Relaxed structures: CuGa2

The amount of Al in CuGa2 was varied, by putting it in place of one Ga atom in cells of 24, 12 and 6 atoms. In each cell the atoms and the lattice relaxed.

Al substituting for Ga in CuGa2 (P4/mmm), 6.25% Al, relaxed in PBEsol (VASP):
{"group": "I4mm", "cell": {"a": 7.921, "c": 11.515}, "sites": [["Al", "2a", 0, 0, 0.1393], ["Cu", "8d", 0, 0.2493, 0.5007], ["Cu", "8d", 0, 0.2504, 0.9999], ["Ga", "2a", 0, 0, 0.3581], ["Ga", "2a", 0, 0, 0.6432], ["Ga", "2a", 0, 0, 0.8594], ["Ga", "4b", 0, 0.5, 0.1421], ["Ga", "4b", 0, 0.5, 0.3581], ["Ga", "8c", 0.2491, 0.2491, 0.3578], ["Ga", "8c", 0.2494, 0.2494, 0.1415]]}

Al substituting for Ga in CuGa2 (P4/mmm), 12.5% Al, relaxed in PBEsol (VASP):
12
Lattice="0 5.6052 0 -5.6052 0 0 2.8026 2.8026 5.745" pbc="T T T"
Cu -2.8 2.805 0.006
Cu -0.003 2.805 0.006
Cu -2.8 5.602 0.006
Cu -0.003 5.602 0.006
Al -4.204 1.401 1.606
Ga -1.401 1.401 1.623
Ga -4.204 4.204 1.623
Ga -1.401 4.204 1.644
Ga -1.401 4.204 4.131
Ga 1.401 4.204 4.107
Ga -1.401 7.007 4.107
Ga 1.401 7.007 4.114

Al substituting for Ga in CuGa2 (P4/mmm), 25% Al, relaxed in PBEsol (VASP):
6
Lattice="-2.8027 2.8027 0 -2.8027 -2.8027 0 2.8027 0 5.7524" pbc="T T T"
Cu -2.803 0 0.013
Cu 0 0 0.013
Al -1.401 -1.401 1.616
Ga -1.401 1.401 1.619
Ga -1.401 -1.401 4.123
Ga -1.401 1.401 4.122
